Cs2LiLaCl6 (P4/mmm)

Cs2LiLaCl6 was derived from Cs2RbLaCl6 (Fm-3m) by replacing Rb by Na, then replacing Na by Li, then rearranging the Li and La atoms into a pattern of space group P4/mmm.

How was it computed?
PBE: plane-wave DFT (GPAW), gave the structure
r2SCAN0: hybrid DFT (VASP), at the PBE geometry
PET-MAD-S 1.6: machine-learned potential, relaxed for itself
TPSS: meta-GGA DFT (VASP), at the PBE geometry

Computing times, on virtual CPUs of a shared server
Method | k-points | One run
PBE (GPAW) | 4×4×5 | 6.8 min on 4 CPUs
TPSS (VASP) | 4×4×5 | not given
r2SCAN0 (VASP) | 2×2×3 | not given
PET-MAD-S 1.6 | n/a | under 1 s on 1 CPU
One run is the wall time to compute the 10-atom cell from scratch, at fixed geometry with those k-points, plus any analysis of its bands, orbitals and charges, which differs between methods.

Where are the atoms?
data_Cs2LiLaCl6
_symmetry_space_group_name_H-M 'P4/mmm'
_symmetry_Int_Tables_number 123
_cell_length_a 7.587
_cell_length_b 7.587
_cell_length_c 5.631
_cell_angle_alpha 90
_cell_angle_beta 90
_cell_angle_gamma 90
loop_
_atom_site_label
_atom_site_fract_x
_atom_site_fract_y
_atom_site_fract_z
Cl1 0 0 0.5
Cl2 0.5 0.5 0.5
Cl3 0.2451 0.2451 0
Li1 0 0 0
La1 0.5 0.5 0
Cs1 0 0.5 0.5

Li has 6 Cl at 2.63 to 2.82 Å; La has 6 Cl at 2.74 to 2.82 Å.

What does the calculation predict?
Property | Method and value
Band gap (eV) | PBE gives 3.46, r2SCAN0 gives 5.93, TPSS gives 3.74
Formation energy (eV/atom) | PBE gives −2.151, PET-MAD-S 1.6 gives −2.427
Volume per atom (Å³) | PBE gives 32.41, PET-MAD-S 1.6 gives 31.50
Bulk modulus (GPa) | PET-MAD-S 1.6 gives 20

In PBE the gap is nearly direct; the valence edge is mainly Cl p; the conduction edge is mainly La f.

What is known of its stability?
At 0 K, PET-MAD-S 1.6 finds it unstable, with imaginary vibration at the zone centre (down to 167i cm⁻¹).